Crystal record: InGaS2 (Pmn21)

The starting structure is that of InS (Pnnm), with 1/2 of the In replaced by Ga in one ordered arrangement.

The geometry is from PBEsol (GPAW, 550 eV cutoff) under symmetry constraints. Single-point runs followed with the hybrid HSEsol (VASP) and LAK (VASP).

Computing times, on virtual CPUs of a shared server
Method | k-points | One run
PBEsol (GPAW) | 6×3×6 | 2.9 min on 2 CPUs
LAK (VASP) | 6×3×6 | not given
HSEsol (VASP) | 4×1×3 | not given
One run is the wall time to compute the 8-atom cell from scratch, at fixed geometry with those k-points, plus any analysis of its bands, orbitals and charges, which differs between methods.

The HSEsol k-mesh misses a band edge, which was reached by a step of 0.43 eV along the PBEsol bands. The formation energy's elemental references include the S8 molecule. In PBEsol, the conduction edge lies off the points of symmetry and was only roughly located, which at times puts the electron mass 10% or more off. In PBEsol, the valence edge lies off the points of symmetry and was only roughly located, which at times puts the hole mass 10% or more off.

data_InGaS2
_symmetry_space_group_name_H-M 'Pmn21'
_symmetry_Int_Tables_number 31
_cell_length_a 3.797
_cell_length_b 10.204
_cell_length_c 4.358
_cell_angle_alpha 90
_cell_angle_beta 90
_cell_angle_gamma 90
loop_
_atom_site_label
_atom_site_fract_x
_atom_site_fract_y
_atom_site_fract_z
S1 0 0.1016 0.013
S2 0 0.4053 0.9596
Ga1 0 0.6224 0.1313
In1 0 0.8591 0.8961

Band gap (eV): PBEsol gives 1.20, HSEsol gives 2.03, LAK gives 2.00
Formation energy (eV/atom): PBEsol gives −0.574
Volume per atom (Å³): PBEsol gives 21.11
Harmonic-mean electron mass (m_e): PBEsol gives 0.269
Harmonic-mean hole mass (m_e): PBEsol gives 0.48
Highest TO phonon at Γ (cm⁻¹): PBEsol gives 362

In PBEsol the gap is indirect; the valence edge is mainly S p; the conduction edge is mainly S p, Ga s and In s. The machine-learned potential PET-OMat-S has no result, as it relaxes the parent to another structure.

At 0 K, PBEsol finds no imaginary vibration at the zone centre.